Relaxed structures: PtNiCuAl

In PtNiCuAl, every Pt atom was replaced by Co, Rh or Ir. Each began in the structure of PtNiCuAl, and the atoms and the lattice relaxed within its symmetry.

CoNiCuAl (P4mm), held on the lattice of PtNiCuAl, spin-polarized, relaxed in PBEsol (VASP):
{"group": "P4mm", "cell": {"a": 2.956, "c": 5.73}, "sites": [["Al", "1b", 0.5, 0.5, 0.2624], ["Co", "1b", 0.5, 0.5, 0.7412], ["Cu", "1a", 0, 0, 0.989], ["Ni", "1a", 0, 0, 0.5074]]}
